IrAl5Cu (P-6m2)

This crystal was modelled from RuCo5Cu (P-6m2; itself made from Co by substitution) by replacing Co by Al, then replacing Ru by Ir.

We optimised the atoms and lattice with plane-wave PBE in GPAW, keeping the symmetry. For comparison we relaxed it with the machine-learned potential SevenNet-0.

Computing times, on virtual CPUs of a shared server
Method | k-points | One run
PBE (GPAW) | 12×12×1 | 3 min on 2 CPUs
r2SCAN (GPAW) | 12×12×1 | 3.6 min on 4 CPUs
SevenNet-0 | n/a | under 1 s on 1 CPU
One run is the wall time to compute the 14-atom cell from scratch, at fixed geometry with those k-points, plus any analysis of its bands, orbitals and charges, which differs between methods.

The density of states is a broadened average over interpolated bands, and can be 20% or more from the value at the Fermi level itself. A review of the runs doubts the volume per atom from PBE (GPAW), as the k-mesh, or the interpolation on it, may be too coarse.

Hexagonal, P-6m2 (No. 187), with a = 2.877 Å, c = 29.819 Å
Al 2h (1/3, 2/3, 0.0779), 1e (2/3, 1/3, 0), 2h (1/3, 2/3, 0.2127), 2i (2/3, 1/3, 0.2899), 2h (1/3, 2/3, 0.3664), 1d (1/3, 2/3, 1/2)
Cu 2i (2/3, 1/3, 0.1455)
Ir 2i (2/3, 1/3, 0.4333)

Property | PBE | SevenNet-0
Formation energy (eV/atom) | −0.187 | −0.284
Volume per atom (Å³) | 15.27 | 15.14
Bulk modulus (GPa) | n/a | 119
Density of states within 0.4 eV of E_F (states/eV per atom) | 0.41 | n/a

It has no band gap in PBE.

At 0 K, SevenNet-0 finds no imaginary vibration in a supercell of 56 atoms.